Relaxed structures: Ge2Si3C5

In a sheet of Ge2Si3C5, one Si atom in 12 (site 2 of 3) was replaced by P or Pb. All runs used one cell of 40 atoms, in which the atoms and the in-plane lattice relaxed.

A sheet of Ge2Si3C5, relaxed in r2SCAN:
40
Lattice="2.9016 5.9319 0 -5.8032 0 0 0 0 23.8277" pbc="T T F"
Ge -2.902 1.483 6.598
Ge 0 1.483 6.598
Ge -2.902 4.449 6.598
Ge 0 4.449 6.598
C -2.902 0 7.859
C 0 0 7.859
C -2.902 2.966 7.859
C 0 2.966 7.859
Si -4.352 0 8.953
Si -1.451 0 8.953
Si -1.451 2.966 8.953
Si 1.451 2.966 8.953
C -4.352 1.483 10.083
C -1.451 1.483 10.083
C -1.451 4.449 10.083
C 1.451 4.449 10.083
Si -2.902 1.483 11.189
Si 0 1.483 11.189
Si -2.902 4.449 11.189
Si 0 4.449 11.189
C -2.902 0 12.333
C 0 0 12.333
C -2.902 2.966 12.333
C 0 2.966 12.333
C -4.352 0 13.195
C -1.451 0 13.195
C -1.451 2.966 13.195
C 1.451 2.966 13.195
C -4.352 1.483 14.093
C -1.451 1.483 14.093
C -1.451 4.449 14.093
C 1.451 4.449 14.093
Si -2.902 1.483 15.23
Si 0 1.483 15.23
Si -2.902 4.449 15.23
Si 0 4.449 15.23
Ge -2.902 0 17.249
Ge 0 0 17.249
Ge -2.902 2.966 17.249
Ge 0 2.966 17.249

A sheet of Ge2Si3C5, relaxed in PBEsol:
40
Lattice="2.8919 5.8702 0 -5.7838 0 0 0 0 23.8277" pbc="T T F"
Ge -2.892 1.468 6.536
Ge 0 1.468 6.536
Ge -2.892 4.403 6.536
Ge 0 4.403 6.536
C -2.892 0 7.845
C 0 0 7.845
C -2.892 2.935 7.845
C 0 2.935 7.845
Si -4.338 0 8.945
Si -1.446 0 8.945
Si -1.446 2.935 8.945
Si 1.446 2.935 8.945
C -4.338 1.468 10.086
C -1.446 1.468 10.086
C -1.446 4.403 10.086
C 1.446 4.403 10.086
Si -2.892 1.468 11.198
Si 0 1.468 11.198
Si -2.892 4.403 11.198
Si 0 4.403 11.198
C -2.892 0 12.359
C 0 0 12.359
C -2.892 2.935 12.359
C 0 2.935 12.359
C -4.338 0 13.208
C -1.446 0 13.208
C -1.446 2.935 13.208
C 1.446 2.935 13.208
C -4.338 1.468 14.088
C -1.446 1.468 14.088
C -1.446 4.403 14.088
C 1.446 4.403 14.088
Si -2.892 1.468 15.242
Si 0 1.468 15.242
Si -2.892 4.403 15.242
Si 0 4.403 15.242
Ge -2.892 0 17.274
Ge 0 0 17.274
Ge -2.892 2.935 17.274
Ge 0 2.935 17.274

A sheet of Ge2Si3C5, relaxed in HSE06:
40
Lattice="2.8874 5.9043 0 -5.7749 0 0 0 0 23.8277" pbc="T T F"
Ge -2.887 1.476 6.599
Ge 0 1.476 6.599
Ge -2.887 4.428 6.599
Ge 0 4.428 6.599
C -2.887 0 7.857
C 0 0 7.857
C -2.887 2.952 7.857
C 0 2.952 7.857
Si -4.331 0 8.955
Si -1.444 0 8.955
Si -1.444 2.952 8.955
Si 1.444 2.952 8.955
C -4.331 1.476 10.086
C -1.444 1.476 10.086
C -1.444 4.428 10.086
C 1.444 4.428 10.086
Si -2.887 1.476 11.195
Si 0 1.476 11.195
Si -2.887 4.428 11.195
Si 0 4.428 11.195
C -2.887 0 12.343
C 0 0 12.343
C -2.887 2.952 12.343
C 0 2.952 12.343
C -4.331 0 13.196
C -1.444 0 13.196
C -1.444 2.952 13.196
C 1.444 2.952 13.196
C -4.331 1.476 14.079
C -1.444 1.476 14.079
C -1.444 4.428 14.079
C 1.444 4.428 14.079
Si -2.887 1.476 15.222
Si 0 1.476 15.222
Si -2.887 4.428 15.222
Si 0 4.428 15.222
Ge -2.887 0 17.251
Ge 0 0 17.251
Ge -2.887 2.952 17.251
Ge 0 2.952 17.251

P substituting for Si (site 2 of 3) in a sheet of Ge2Si3C5, 1 in 12, relaxed in r2SCAN:
40
Lattice="2.8993 5.893 0 -5.7985 0 0 0 0 23.8277" pbc="T T F"
Ge -2.91 1.431 6.556
Ge 0.01 1.431 6.556
Ge -2.889 4.462 6.556
Ge -0.01 4.462 6.556
C -2.899 2.946 7.821
C 0 2.946 7.821
C -5.756 0 7.964
C -2.942 0 7.964
Si -1.45 2.947 8.902
Si 1.45 2.946 8.902
P -4.349 0 8.975
Si -1.45 0 9
C -4.349 1.439 10.057
C -1.45 1.501 10.095
C 1.45 4.392 10.095
C -1.45 4.454 10.057
Si -2.895 1.474 11.193
Si -0.004 1.474 11.193
Si -2.903 4.419 11.193
Si 0.004 4.419 11.193
C -2.9 0 12.334
C 0.001 0 12.334
C -2.899 2.946 12.333
C 0 2.946 12.333
C -4.349 0 13.199
C -1.45 0 13.202
C -1.45 2.938 13.2
C 1.45 2.955 13.2
C -4.349 1.476 14.093
C -1.45 1.472 14.094
C -1.45 4.417 14.093
C 1.45 4.421 14.094
Si -2.9 1.474 15.239
Si 0 1.474 15.239
Si -2.899 4.418 15.239
Si 0 4.418 15.239
Ge -5.797 0 17.251
Ge -2.901 0 17.251
Ge -2.899 2.946 17.253
Ge 0 2.946 17.253

P substituting for Si (site 2 of 3) in a sheet of Ge2Si3C5, 1 in 12, relaxed in PBEsol:
40
Lattice="2.8883 5.8472 0 -5.7766 0 0 0 0 23.8277" pbc="T T F"
Ge -2.898 1.415 6.523
Ge 0.009 1.415 6.523
Ge -2.879 4.432 6.523
Ge -0.009 4.432 6.523
C -2.888 2.924 7.801
C 0 2.924 7.801
C -5.734 0 7.953
C -2.931 0 7.953
Si -4.332 2.922 8.894
Si -1.444 2.925 8.894
P -4.332 0 8.97
Si -1.444 0 8.995
C -4.332 1.427 10.055
C -1.444 1.492 10.095
C -1.444 4.42 10.055
C 1.444 4.355 10.095
Si -2.886 1.463 11.199
Si -0.003 1.463 11.199
Si -2.891 4.384 11.199
Si 0.003 4.384 11.199
C -5.776 0 12.355
C -2.889 0 12.355
C -2.888 2.924 12.355
C 0 2.924 12.355
C -4.332 0 13.207
C -1.444 0 13.21
C -1.444 2.915 13.209
C 1.444 2.932 13.209
C -4.332 1.465 14.085
C -1.444 1.46 14.086
C -1.444 4.382 14.085
C 1.444 4.387 14.086
Si -2.889 1.462 15.246
Si 0 1.462 15.246
Si -2.888 4.385 15.246
Si 0 4.385 15.246
Ge -5.775 0 17.273
Ge -2.89 0 17.273
Ge -2.888 2.924 17.273
Ge 0 2.924 17.273

P substituting for Si (site 2 of 3) in a sheet of Ge2Si3C5, 1 in 12, relaxed in HSE06:
40
Lattice="2.887 5.8657 0 -5.7739 0 0 0 0 23.8277" pbc="T T F"
Ge -2.897 1.418 6.56
Ge 0.01 1.418 6.56
Ge -2.877 4.447 6.56
Ge -0.01 4.447 6.56
C -2.887 2.933 7.815
C 0 2.933 7.815
C -5.731 0 7.97
C -2.93 0 7.97
Si -1.443 2.934 8.901
Si 1.443 2.932 8.901
P -4.33 0 8.983
Si -1.443 0 9.007
C -4.33 1.431 10.058
C -1.443 1.497 10.098
C -1.443 4.435 10.058
C 1.443 4.369 10.098
Si -2.883 1.468 11.198
Si -0.004 1.468 11.198
Si -2.891 4.398 11.198
Si 0.004 4.398 11.198
C -2.887 0 12.343
C 0 0 12.343
C -2.887 2.933 12.343
C 0 2.933 12.343
C -4.33 0 13.199
C -1.443 0 13.201
C -1.443 2.924 13.2
C 1.443 2.941 13.2
C -4.33 1.469 14.078
C -1.443 1.465 14.079
C -1.443 4.396 14.078
C 1.443 4.401 14.079
Si -2.887 1.467 15.229
Si 0 1.467 15.229
Si -2.886 4.399 15.229
Si 0 4.399 15.229
Ge -5.773 0 17.253
Ge -2.888 0 17.253
Ge -2.887 2.933 17.254
Ge 0 2.933 17.254

Pb substituting for Si (site 2 of 3) in a sheet of Ge2Si3C5, 1 in 12, relaxed in r2SCAN:
40
Lattice="2.9252 5.9815 0 -5.8499 -0.0002 0 0 0 23.8277" pbc="T T F"
Ge -2.937 1.609 6.45
Ge -2.925 4.378 6.45
Ge 0.004 1.609 6.451
Ge -0.017 4.378 6.451
C -2.712 0.002 7.541
C -0.224 0.003 7.542
C -2.931 2.993 7.887
C -0.006 2.994 7.888
Pb -4.393 0.003 8.869
Si -1.468 0.003 8.898
Si -1.468 2.932 8.969
Si 1.457 3.055 8.969
C -1.468 1.443 10.084
C 1.457 4.544 10.084
C -4.393 1.691 10.227
C -1.468 4.296 10.227
Si -2.909 1.515 11.248
Si -0.027 1.515 11.248
Si -2.952 4.472 11.248
Si 0.016 4.472 11.248
C -2.937 0.003 12.365
C 0 0.003 12.365
C -2.93 2.993 12.402
C -0.006 2.994 12.402
C -4.393 0.003 13.237
C -1.468 0.003 13.236
C -4.393 2.967 13.26
C -1.468 3.02 13.26
C -4.393 1.486 14.146
C -1.468 1.494 14.148
C -1.468 4.501 14.146
C 1.457 4.493 14.148
Si -2.93 1.484 15.279
Si -0.006 1.485 15.279
Si -2.931 4.502 15.279
Si -0.005 4.502 15.279
Ge -2.927 0.003 17.3
Ge -0.007 0.003 17.3
Ge -2.932 2.993 17.278
Ge -0.006 2.994 17.278

Pb substituting for Si (site 2 of 3) in a sheet of Ge2Si3C5, 1 in 12, relaxed in PBEsol:
40
Lattice="2.9084 5.9393 0 -5.8204 0.0017 0 0 0 23.8277" pbc="T T F"
Ge -2.961 1.607 6.428
Ge -0.021 1.605 6.421
Ge -2.872 4.34 6.428
Ge 0.007 4.34 6.421
C -2.69 0.008 7.519
C 2.677 5.938 7.519
C -2.917 2.974 7.88
C -0.007 2.973 7.874
Pb -4.371 0.004 8.852
Si -1.461 0.003 8.893
Si -1.461 2.91 8.964
Si 1.448 3.036 8.964
C -1.46 1.431 10.086
C 1.447 4.515 10.086
C -4.372 1.678 10.225
C -1.462 4.27 10.225
Si -2.893 1.503 11.254
Si -0.029 1.502 11.255
Si -2.941 4.444 11.254
Si 0.016 4.443 11.255
C -2.921 0.004 12.388
C -0.001 0.003 12.388
C -2.917 2.974 12.422
C -0.007 2.973 12.423
C -4.371 0.004 13.245
C -1.461 0.003 13.244
C -4.372 2.949 13.267
C -1.462 2.998 13.267
C -4.372 1.476 14.137
C -1.461 1.485 14.137
C -1.462 4.472 14.137
C 1.448 4.46 14.137
Si -2.916 1.474 15.285
Si -0.007 1.473 15.285
Si -2.918 4.474 15.285
Si -0.006 4.473 15.285
Ge -2.911 0.004 17.319
Ge -0.006 0.003 17.319
Ge -2.918 2.974 17.295
Ge -0.008 2.973 17.295

Pb substituting for Si (site 2 of 3) in a sheet of Ge2Si3C5, 1 in 12, relaxed in HSE06 (doubtful: this method may have relaxed the cell to another structure than the given one):
40
Lattice="2.9131 5.9528 0 -5.8445 0.009 0 0 0 23.8277" pbc="T T F"
Ge -3.139 1.583 6.516
Ge -0.177 1.58 6.463
Ge -2.728 4.389 6.515
Ge 0.155 4.383 6.463
C -2.744 0.029 7.572
C 2.724 5.934 7.573
C -2.933 2.986 7.895
C -0.01 2.981 7.871
Pb -4.389 0.009 8.904
Si -1.467 0.005 8.874
Si -1.466 2.917 8.973
Si 1.446 3.046 8.973
C -1.464 1.434 10.081
C 1.444 4.528 10.081
C -4.391 1.695 10.229
C -1.474 4.277 10.229
Si -2.904 1.515 11.245
Si -0.03 1.51 11.248
Si -2.961 4.457 11.245
Si 0.01 4.453 11.248
C -2.934 0.008 12.366
C 0.001 0.002 12.366
C -2.932 2.986 12.405
C -0.01 2.981 12.406
C -4.389 0.01 13.229
C -1.467 0.005 13.227
C -4.394 2.963 13.254
C -1.471 3.009 13.254
C -4.392 1.485 14.125
C -1.469 1.491 14.125
C -1.474 4.487 14.125
C 1.449 4.471 14.125
Si -2.93 1.482 15.259
Si -0.009 1.477 15.259
Si -2.935 4.49 15.259
Si -0.012 4.486 15.259
Ge -2.923 0.007 17.294
Ge -0.008 0.003 17.294
Ge -2.932 2.986 17.268
Ge -0.01 2.982 17.269
